Relaxed structures: Ni2H

In Ni2H, the spins of the Ni atoms were started parallel, alternating in sign from one plane of Ni to the next, or absent. The atoms, the lattice and the sizes of the moments relaxed in each state.

Ni2H (R-3m), spins ferromagnetic, relaxed in PBE (VASP):
{"group": "R-3m", "cell": {"a": 2.562, "c": 12.563}, "sites": [["H", "3a", 0, 0, 0], ["Ni", "6c", 0, 0, 0.2474]]}

Ni2H (R-3m), spins ferromagnetic, relaxed in LDA (GPAW):
{"group": "R-3m", "cell": {"a": 2.497, "c": 12.256}, "sites": [["H", "3a", 0, 0, 0], ["Ni", "6c", 0, 0, 0.247]]}

Ni2H (R-3m), spins alternating (0001) planes, relaxed in PBE (VASP):
{"group": "R-3m", "cell": {"a": 2.561, "c": 12.564}, "sites": [["H", "3a", 0, 0, 0], ["Ni", "6c", 0, 0, 0.2474]]}

Ni2H (started in R-3m), spins alternating (11-20) planes, relaxed in PBE (VASP):
{"group": "C2/m", "cell": {"a": 4.434, "b": 2.563, "c": 4.438, "beta": 109.41}, "sites": [["H", "2a", 0, 0, 0], ["Ni", "4i", 0.2475, 0, 0.7421]]}

Ni2H (R-3m), no spin, relaxed in PBE (VASP):
{"group": "R-3m", "cell": {"a": 2.561, "c": 12.564}, "sites": [["H", "3a", 0, 0, 0], ["Ni", "6c", 0, 0, 0.2474]]}

Ni2H (R-3m), no spin, relaxed in LDA (GPAW):
{"group": "R-3m", "cell": {"a": 2.497, "c": 12.256}, "sites": [["H", "3a", 0, 0, 0], ["Ni", "6c", 0, 0, 0.247]]}
